Relaxed structures: Cu2InGaTe4

In Cu2InGaTe4, a fraction x of the Cu atoms was replaced by Li. Every composition used one cell of 8 atoms with 2 of these sites, and the atoms and the lattice relaxed.

Cu2InGaTe4 (I-4), relaxed in HSE06 (our DFT code):
{"group": "I-4", "cell": {"a": 6.155, "c": 12.292}, "sites": [["Cu", "2a", 0, 0, 0], ["Cu", "2d", 0, 0.5, 0.75], ["Ga", "2c", 0, 0.5, 0.25], ["In", "2b", 0, 0, 0.5], ["Te", "8g", 0.233, 0.2378, 0.8702]]}

Cu2InGaTe4 (I-4), relaxed in GAM (VASP):
{"group": "I-4", "cell": {"a": 6.34, "c": 12.67}, "sites": [["Cu", "2a", 0, 0, 0], ["Cu", "2d", 0, 0.5, 0.75], ["Ga", "2c", 0, 0.5, 0.25], ["In", "2b", 0, 0, 0.5], ["Te", "8g", 0.2339, 0.238, 0.8704]]}

LiCuInGaTe4 (I-4), relaxed in PBEsol (our DFT code):
{"group": "I-4", "cell": {"a": 6.121, "c": 12.483}, "sites": [["Cu", "2d", 0, 0.5, 0.75], ["Ga", "2c", 0, 0.5, 0.25], ["In", "2b", 0, 0, 0.5], ["Li", "2a", 0, 0, 0], ["Te", "8g", 0.235, 0.7536, 0.8659]]}

LiCuInGaTe4 (I-4), relaxed in r2SCAN (our DFT code):
{"group": "I-4", "cell": {"a": 6.188, "c": 12.536}, "sites": [["Cu", "2d", 0, 0.5, 0.75], ["Ga", "2c", 0, 0.5, 0.25], ["In", "2b", 0, 0, 0.5], ["Li", "2a", 0, 0, 0], ["Te", "8g", 0.2389, 0.7539, 0.866]]}

LiCuInGaTe4 (I-4), relaxed in GAM (VASP):
{"group": "I-4", "cell": {"a": 6.406, "c": 12.835}, "sites": [["Cu", "2d", 0, 0.5, 0.75], ["Ga", "2c", 0, 0.5, 0.25], ["In", "2b", 0, 0, 0.5], ["Li", "2a", 0, 0, 0], ["Te", "8g", 0.2442, 0.2453, 0.8669]]}
